Relaxed structures: LiBaAs

In LiBaAs, every As atom was replaced by P or Bi. Each began in the structure of LiBaAs, and the atoms and the lattice relaxed within its symmetry.

LiBaAs (P-6m2), relaxed in PBE (ABINIT):
{"group": "P-6m2", "cell": {"a": 4.538, "c": 4.6}, "sites": [["As", "1d", "1/3", "2/3", 0.5], ["Ba", "1e", "2/3", "1/3", 0], ["Li", "1b", 0, 0, 0.5]]}

LiBaP (P-6m2), relaxed in PBE (ABINIT):
{"group": "P-6m2", "cell": {"a": 4.417, "c": 4.508}, "sites": [["Ba", "1e", "2/3", "1/3", 0], ["Li", "1b", 0, 0, 0.5], ["P", "1d", "1/3", "2/3", 0.5]]}

LiBaP (P-6m2), held on the lattice of LiBaAs, relaxed in PBE (ABINIT):
{"group": "P-6m2", "cell": {"a": 4.538, "c": 4.6}, "sites": [["Ba", "1e", "2/3", "1/3", 0], ["Li", "1b", 0, 0, 0.5], ["P", "1d", "1/3", "2/3", 0.5]]}
